Relaxed structures: YScTaNbO8

A uniaxial stress strained YScTaNbO8 along [001]. Positive strain is tensile. Indices refer to the conventional cell of the ordered crystal (P2). The atoms and the rest of the lattice relaxed, so that the only stress is the imposed one.

YScTaNbO8 (P2), -1.2% uniaxial strain along [001], relaxed in r2SCAN (VASP):
{"group": "P2", "cell": {"a": 5.011, "b": 5.668, "c": 5.12, "beta": 93.09}, "sites": [["Nb", "1a", 0, 0.1907, 0], ["O", "2e", 0.2016, 0.0893, 0.7068], ["O", "2e", 0.2348, 0.9053, 0.2103], ["O", "2e", 0.2576, 0.3993, 0.1424], ["O", "2e", 0.2586, 0.6105, 0.6626], ["Sc", "1c", 0.5, 0.6988, 0], ["Ta", "1b", 0, 0.8126, 0.5], ["Y", "1d", 0.5, 0.2891, 0.5]]}

YScTaNbO8 (P2), -1.2% uniaxial strain along [001], relaxed in PBEsol (VASP):
{"group": "P2", "cell": {"a": 5.0, "b": 5.618, "c": 5.094, "beta": 93.4}, "sites": [["Nb", "1a", 0, 0.1916, 0], ["O", "2e", 0.2035, 0.0873, 0.7093], ["O", "2e", 0.2362, 0.9078, 0.2126], ["O", "2e", 0.2578, 0.4026, 0.1437], ["O", "2e", 0.26, 0.6072, 0.6638], ["Sc", "1c", 0.5, 0.7013, 0], ["Ta", "1b", 0, 0.8112, 0.5], ["Y", "1d", 0.5, 0.2862, 0.5]]}

YScTaNbO8 (P2), -2.4% uniaxial strain along [001], relaxed in r2SCAN (VASP):
{"group": "P2", "cell": {"a": 5.035, "b": 5.686, "c": 5.058, "beta": 92.84}, "sites": [["Nb", "1a", 0, 0.1924, 0], ["O", "2e", 0.2011, 0.0884, 0.7054], ["O", "2e", 0.2345, 0.9061, 0.2088], ["O", "2e", 0.2569, 0.3998, 0.143], ["O", "2e", 0.2585, 0.6102, 0.6627], ["Sc", "1c", 0.5, 0.6998, 0], ["Ta", "1b", 0, 0.8109, 0.5], ["Y", "1d", 0.5, 0.288, 0.5]]}

YScTaNbO8 (P2), -2.4% uniaxial strain along [001], relaxed in PBEsol (VASP):
{"group": "P2", "cell": {"a": 5.024, "b": 5.636, "c": 5.032, "beta": 93.14}, "sites": [["Nb", "1a", 0, 0.1933, 0], ["O", "2e", 0.2029, 0.0863, 0.7078], ["O", "2e", 0.2358, 0.9085, 0.211], ["O", "2e", 0.257, 0.4031, 0.1445], ["O", "2e", 0.26, 0.607, 0.6639], ["Sc", "1c", 0.5, 0.7023, 0], ["Ta", "1b", 0, 0.8095, 0.5], ["Y", "1d", 0.5, 0.2852, 0.5]]}

YScTaNbO8 (P2), -3.6% uniaxial strain along [001], relaxed in r2SCAN (VASP):
{"group": "P2", "cell": {"a": 4.996, "b": 5.709, "c": 5.057, "beta": 92.55}, "sites": [["Nb", "1a", 0, 0.8063, 0], ["O", "2e", 0.1433, 0.6003, 0.2562], ["O", "2e", 0.2064, 0.0937, 0.2338], ["O", "2e", 0.2968, 0.9122, 0.7996], ["O", "2e", 0.3375, 0.3895, 0.7414], ["Sc", "1b", 0, 0.2996, 0.5], ["Ta", "1c", 0.5, 0.1904, 0], ["Y", "1d", 0.5, 0.7124, 0.5]]}

YScTaNbO8 (P2), -3.6% uniaxial strain along [001], relaxed in PBEsol (VASP):
{"group": "P2", "cell": {"a": 4.97, "b": 5.664, "c": 5.046, "beta": 92.79}, "sites": [["Nb", "1a", 0, 0.8057, 0], ["O", "2e", 0.1445, 0.5974, 0.2563], ["O", "2e", 0.208, 0.0916, 0.2347], ["O", "2e", 0.295, 0.914, 0.798], ["O", "2e", 0.3364, 0.3923, 0.7398], ["Sc", "1b", 0, 0.2975, 0.5], ["Ta", "1c", 0.5, 0.1917, 0], ["Y", "1d", 0.5, 0.7145, 0.5]]}

YScTaNbO8 (P2), -3.6% uniaxial strain along [001], other dimensions held, relaxed in r2SCAN (VASP):
{"group": "P2", "cell": {"a": 4.985, "b": 5.658, "c": 4.997, "beta": 93.13}, "sites": [["Nb", "1a", 0, 0.196, 0], ["O", "2e", 0.2052, 0.083, 0.7116], ["O", "2e", 0.2396, 0.9116, 0.2149], ["O", "2e", 0.2554, 0.4059, 0.1464], ["O", "2e", 0.2575, 0.6044, 0.6649], ["Sc", "1c", 0.5, 0.7043, 0], ["Ta", "1b", 0, 0.8077, 0.5], ["Y", "1d", 0.5, 0.2822, 0.5]]}

YScTaNbO8 (P2), -3.6% uniaxial strain along [001], other dimensions held, relaxed in PBEsol (VASP):
{"group": "P2", "cell": {"a": 4.971, "b": 5.608, "c": 4.974, "beta": 93.45}, "sites": [["Nb", "1a", 0, 0.8026, 0], ["O", "2e", 0.1484, 0.5901, 0.2551], ["O", "2e", 0.2187, 0.0851, 0.2415], ["O", "2e", 0.2844, 0.9201, 0.7921], ["O", "2e", 0.3334, 0.3995, 0.7413], ["Sc", "1b", 0, 0.2924, 0.5], ["Ta", "1c", 0.5, 0.194, 0], ["Y", "1d", 0.5, 0.7213, 0.5]]}
